Relaxed structures: Pt3Rh

Hydrostatic pressure was applied to Pt3Rh. The atoms and the lattice relaxed at each pressure.

Pt3Rh (Pm-3m), relaxed in LDA (Quantum ESPRESSO):
{"group": "Pm-3m", "cell": {"a": 3.857}, "sites": [["Pt", "3c", 0, 0.5, 0.5], ["Rh", "1a", 0, 0, 0]]}

Pt3Rh (Pm-3m), relaxed in MS0 (VASP):
{"group": "Pm-3m", "cell": {"a": 3.864}, "sites": [["Pt", "3c", 0, 0.5, 0.5], ["Rh", "1a", 0, 0, 0]]}

Pt3Rh (Pm-3m), relaxed in SCAN (VASP):
{"group": "Pm-3m", "cell": {"a": 3.866}, "sites": [["Pt", "3c", 0, 0.5, 0.5], ["Rh", "1a", 0, 0, 0]]}

Pt3Rh (Pm-3m), relaxed in HSE12s+SOC (our DFT code):
{"group": "Pm-3m", "cell": {"a": 3.884}, "sites": [["Pt", "3c", 0, 0.5, 0.5], ["Rh", "1a", 0, 0, 0]]}

Pt3Rh (Pm-3m), relaxed in vdW-DF-C09 (SIESTA):
{"group": "Pm-3m", "cell": {"a": 3.895}, "sites": [["Pt", "3c", 0, 0.5, 0.5], ["Rh", "1a", 0, 0, 0]]}

Pt3Rh (Pm-3m), at 2 GPa, relaxed in r2SCAN (our DFT code):
{"group": "Pm-3m", "cell": {"a": 3.896}, "sites": [["Pt", "3c", 0, 0.5, 0.5], ["Rh", "1a", 0, 0, 0]]}

Pt3Rh (Pm-3m), at 2 GPa, relaxed in PBEsol (our DFT code):
{"group": "Pm-3m", "cell": {"a": 3.875}, "sites": [["Pt", "3c", 0, 0.5, 0.5], ["Rh", "1a", 0, 0, 0]]}

Pt3Rh (Pm-3m), at 2 GPa, relaxed in MS0 (VASP):
{"group": "Pm-3m", "cell": {"a": 3.855}, "sites": [["Pt", "3c", 0, 0.5, 0.5], ["Rh", "1a", 0, 0, 0]]}

Pt3Rh (Pm-3m), at 2 GPa, relaxed in SCAN (VASP):
{"group": "Pm-3m", "cell": {"a": 3.857}, "sites": [["Pt", "3c", 0, 0.5, 0.5], ["Rh", "1a", 0, 0, 0]]}

Pt3Rh (Pm-3m), at 2 GPa, relaxed in HSE06 (our DFT code):
{"group": "Pm-3m", "cell": {"a": 3.88}, "sites": [["Pt", "3c", 0, 0.5, 0.5], ["Rh", "1a", 0, 0, 0]]}

Pt3Rh (Pm-3m), at 2 GPa, relaxed in HSE12s+SOC (our DFT code):
{"group": "Pm-3m", "cell": {"a": 3.875}, "sites": [["Pt", "3c", 0, 0.5, 0.5], ["Rh", "1a", 0, 0, 0]]}

Pt3Rh (Pm-3m), at 2 GPa, relaxed in vdW-DF-C09 (SIESTA):
{"group": "Pm-3m", "cell": {"a": 3.886}, "sites": [["Pt", "3c", 0, 0.5, 0.5], ["Rh", "1a", 0, 0, 0]]}

Pt3Rh (Pm-3m), at 4 GPa, relaxed in r2SCAN (our DFT code):
{"group": "Pm-3m", "cell": {"a": 3.887}, "sites": [["Pt", "3c", 0, 0.5, 0.5], ["Rh", "1a", 0, 0, 0]]}

Pt3Rh (Pm-3m), at 4 GPa, relaxed in PBEsol (our DFT code):
{"group": "Pm-3m", "cell": {"a": 3.867}, "sites": [["Pt", "3c", 0, 0.5, 0.5], ["Rh", "1a", 0, 0, 0]]}

Pt3Rh (Pm-3m), at 4 GPa, relaxed in MS0 (VASP):
{"group": "Pm-3m", "cell": {"a": 3.847}, "sites": [["Pt", "3c", 0, 0.5, 0.5], ["Rh", "1a", 0, 0, 0]]}

Pt3Rh (Pm-3m), at 4 GPa, relaxed in SCAN (VASP):
{"group": "Pm-3m", "cell": {"a": 3.849}, "sites": [["Pt", "3c", 0, 0.5, 0.5], ["Rh", "1a", 0, 0, 0]]}

Pt3Rh (Pm-3m), at 4 GPa, relaxed in HSE06 (our DFT code):
{"group": "Pm-3m", "cell": {"a": 3.871}, "sites": [["Pt", "3c", 0, 0.5, 0.5], ["Rh", "1a", 0, 0, 0]]}

Pt3Rh (Pm-3m), at 4 GPa, relaxed in HSE12s+SOC (our DFT code):
{"group": "Pm-3m", "cell": {"a": 3.866}, "sites": [["Pt", "3c", 0, 0.5, 0.5], ["Rh", "1a", 0, 0, 0]]}

Pt3Rh (Pm-3m), at 4 GPa, relaxed in vdW-DF-C09 (SIESTA):
{"group": "Pm-3m", "cell": {"a": 3.877}, "sites": [["Pt", "3c", 0, 0.5, 0.5], ["Rh", "1a", 0, 0, 0]]}

Pt3Rh (Pm-3m), at 6 GPa, relaxed in r2SCAN (our DFT code):
{"group": "Pm-3m", "cell": {"a": 3.879}, "sites": [["Pt", "3c", 0, 0.5, 0.5], ["Rh", "1a", 0, 0, 0]]}

Pt3Rh (Pm-3m), at 6 GPa, relaxed in PBEsol (our DFT code):
{"group": "Pm-3m", "cell": {"a": 3.858}, "sites": [["Pt", "3c", 0, 0.5, 0.5], ["Rh", "1a", 0, 0, 0]]}

Pt3Rh (Pm-3m), at 6 GPa, relaxed in LDA (Quantum ESPRESSO):
{"group": "Pm-3m", "cell": {"a": 3.834}, "sites": [["Pt", "3c", 0, 0.5, 0.5], ["Rh", "1a", 0, 0, 0]]}

Pt3Rh (Pm-3m), at 6 GPa, relaxed in MS0 (VASP):
{"group": "Pm-3m", "cell": {"a": 3.84}, "sites": [["Pt", "3c", 0, 0.5, 0.5], ["Rh", "1a", 0, 0, 0]]}

Pt3Rh (Pm-3m), at 6 GPa, relaxed in SCAN (VASP):
{"group": "Pm-3m", "cell": {"a": 3.84}, "sites": [["Pt", "3c", 0, 0.5, 0.5], ["Rh", "1a", 0, 0, 0]]}

Pt3Rh (Pm-3m), at 6 GPa, relaxed in HSE06 (our DFT code):
{"group": "Pm-3m", "cell": {"a": 3.863}, "sites": [["Pt", "3c", 0, 0.5, 0.5], ["Rh", "1a", 0, 0, 0]]}

Pt3Rh (Pm-3m), at 6 GPa, relaxed in HSE12s+SOC (our DFT code):
{"group": "Pm-3m", "cell": {"a": 3.858}, "sites": [["Pt", "3c", 0, 0.5, 0.5], ["Rh", "1a", 0, 0, 0]]}

Pt3Rh (Pm-3m), at 6 GPa, relaxed in vdW-DF-C09 (SIESTA):
{"group": "Pm-3m", "cell": {"a": 3.868}, "sites": [["Pt", "3c", 0, 0.5, 0.5], ["Rh", "1a", 0, 0, 0]]}
